Sr2LiCuP2 (Pmm2)

This crystal was derived from SrCuP (P-6m2) by making a 1 + 1 superlattice of Cu and Li (10-10) planes (on the ordered crystal's own axes).

The geometry is from r2SCAN (our DFT code, 500 eV cutoff) under symmetry constraints. Values from the hybrid HSE06 (our DFT code) and PBEsol (our DFT code) follow a separate relaxation.

Computing times, on virtual CPUs of a shared AMD EPYC server
Method | k-points | One run
r2SCAN (our DFT code) | 7×6×4 | 50 s on 1 CPU
r2SCAN (GPAW) | 7×6×4 | not given
PBEsol (our DFT code) | 7×6×4 | 38 s on 1 CPU
TPSS (Quantum ESPRESSO) | 7×6×4 | not given
rMS-RPBEl (VASP) | 7×6×4 | not given
HSE06 (our DFT code) | 7×6×4 | 68 s on 2 CPUs
HSE12 (our DFT code) | 7×6×4 | 86 s on 2 CPUs
One run is the wall time to compute the 6-atom cell from scratch, at fixed geometry with those k-points, plus any analysis of its bands, orbitals and charges, which differs between methods.

The formation energy's elemental references include orthorhombic P.

data_Sr2LiCuP2
_symmetry_space_group_name_H-M 'Pmm2'
_symmetry_Int_Tables_number 25
_cell_length_a 4.17
_cell_length_b 4.284
_cell_length_c 7.244
_cell_angle_alpha 90
_cell_angle_beta 90
_cell_angle_gamma 90
loop_
_atom_site_label
_atom_site_fract_x
_atom_site_fract_y
_atom_site_fract_z
P1 0 0.5 0.3392
P2 0.5 0.5 0.8281
Li1 0.5 0.5 0.17
Cu1 0 0.5 0.6659
Sr1 0 0 0.9928
Sr2 0.5 0 0.5041

Band gap (eV): r2SCAN gives 0.07, HSE06 gives 0.57, PBEsol gives 0.00
Formation energy (eV/atom): r2SCAN gives −0.990, HSE06 gives −0.945, PBEsol gives −0.869
Volume per atom (Å³): r2SCAN gives 21.57, HSE06 gives 21.62, PBEsol gives 20.89
Bulk modulus (GPa): r2SCAN gives 56, HSE06 gives 55, PBEsol gives 57
Harmonic-mean electron mass (m_e): HSE06 gives 0.629
Harmonic-mean hole mass (m_e): HSE06 gives 0.37

The hybrid HSE12 in our DFT code disagrees on the band gap, giving 0.81 eV.

At 0 K, PBEsol finds no imaginary vibration at the zone centre.